Relaxed structures: AlAs

One point defect at a time was put into AlAs: Al vacancy; As vacancy; Al-on-As antisite. The perfect cell has 32 atoms. Its lattice was held, and the atoms relaxed.

A neutral As vacancy in AlAs (F-43m), 32-atom cell, spin-polarized, relaxed in PBE (GPAW):
{"group": "I-43m", "cell": {"a": 11.472}, "sites": [["Al", "8c", 0.1134, 0.1134, 0.1134], ["Al", "24g", 0.1256, 0.3736, 0.3736], ["As", "6b", 0, 0, 0.5], ["As", "24g", 0.0002, 0.2466, 0.2466]]}
